Crystal record: ScCd2AlO5 (P63/mmc)

This crystal was derived from ScZn2GaO5 (P63/mmc; itself made from Zn2InGaO5 by substitution) by replacing Zn by Cd, then replacing Ga by Al.

How was it computed?
The geometry is from r2SCAN (VASP, 520 eV cutoff) under symmetry constraints. Single-point runs followed with the hybrid HSEsol (VASP). Values from PBEsol (VASP) follow a separate relaxation.

Computing times, on virtual CPUs of a shared Intel Xeon server
Method | k-points | One run
r2SCAN (VASP) | 7×7×1 | 5.7 min on 1 CPU
PBEsol (VASP) | 7×7×1 | 2.9 min on 1 CPU
mBJ (VASP) | 7×7×1 | 6.8 min on 1 CPU
HSEsol (VASP) | 4×4×1 | 4.9 min on 8 CPUs
One run is the wall time to compute the 18-atom cell from scratch, at fixed geometry with those k-points, plus any analysis of its bands, orbitals and charges, which differs between methods.

Where are the atoms?
data_ScCd2AlO5
_symmetry_space_group_name_H-M 'P63/mmc'
_symmetry_Int_Tables_number 194
_cell_length_a 3.33
_cell_length_b 3.33
_cell_length_c 24.015
_cell_angle_alpha 90
_cell_angle_beta 90
_cell_angle_gamma 120
loop_
_atom_site_label
_atom_site_fract_x
_atom_site_fract_y
_atom_site_fract_z
O1 0.6667 0.3333 0.0416
O2 0 0 0.1726
O3 0.6667 0.3333 0.25
Sc1 0 0 0
Cd1 0.6667 0.3333 0.1332
Al1 0 0 0.25

What does the calculation predict?
Property | Method and value
Band gap (eV) | r2SCAN gives 1.69, HSEsol gives 2.64, PBEsol gives 1.23
Formation energy (eV/atom) | r2SCAN gives −2.449, PBEsol gives −2.254
Volume per atom (Å³) | r2SCAN gives 12.81, PBEsol gives 12.70
Harmonic-mean electron mass (m_e) | r2SCAN gives 0.325, PBEsol gives 0.282

In r2SCAN the gap is indirect; the valence edge is mainly O p; the conduction edge is mainly Cd s and O s. mBJ in the program VASP disagrees on the harmonic-mean electron mass, giving 0.440 m_e.

What is known of its stability?
At 0 K, the machine-learned potential MACE-MPA-0 finds no imaginary vibration in a supercell of 72 atoms.